Orthorhombic Mo2SeTe3 from first principles

The starting structure is that of MoTe2 (P6_3/mmc), with 1/4 of the Te replaced by Se in one ordered arrangement.

How was it computed?
rev-vdW-DF2: plane-wave DFT (Quantum ESPRESSO), gave the structure
r2SCAN+rVV10: meta-GGA DFT (VASP), at the rev-vdW-DF2 geometry
optB86b-vdW: plane-wave DFT (VASP), at the rev-vdW-DF2 geometry

Computing times, on virtual CPUs of a shared server
Method | k-points | One run
rev-vdW-DF2 (Quantum ESPRESSO) | 7×7×7 | 4.1 min on 16 CPUs
optB86b-vdW (VASP) | 7×7×7 | not given
r2SCAN+rVV10 (VASP) | 7×7×7 | not given
One run is the wall time to compute the 12-atom cell from scratch, at fixed geometry with those k-points, plus any analysis of its bands, orbitals and charges, which differs between methods.

Spin-orbit coupling is left out of the properties listed below, though the crystal holds Te.

Where are the atoms?
data_Mo2SeTe3
_symmetry_space_group_name_H-M 'Imm2'
_symmetry_Int_Tables_number 44
_cell_length_a 3.485
_cell_length_b 27.987
_cell_length_c 6.025
_cell_angle_alpha 90
_cell_angle_beta 90
_cell_angle_gamma 90
loop_
_atom_site_label
_atom_site_fract_x
_atom_site_fract_y
_atom_site_fract_z
Se1 0 0.1932 0.3334
Mo1 0 0.5 0.3357
Mo2 0 0.2502 0.6657
Mo3 0 0 0.3325
Te1 0 0.3166 0.3315
Te2 0 0.0655 0.6667
Te3 0 0.4338 0.6686

What does the calculation predict?
Method | Band gap (eV) | Formation energy (eV/atom) | Volume per atom (Å³) | Harmonic-mean hole mass (m_e)
rev-vdW-DF2 | 0.69 | −0.320 | 24.49 | 1.31
r2SCAN+rVV10 | 0.85 | n/a | n/a | n/a
optB86b-vdW | 0.74 | n/a | n/a | 1.42

In rev-vdW-DF2 the gap is indirect; the valence edge is mainly Mo d; the conduction edge is mainly Mo d. In VASP, rev-vdW-DF2 gives a harmonic-mean hole mass of 1.44 m_e.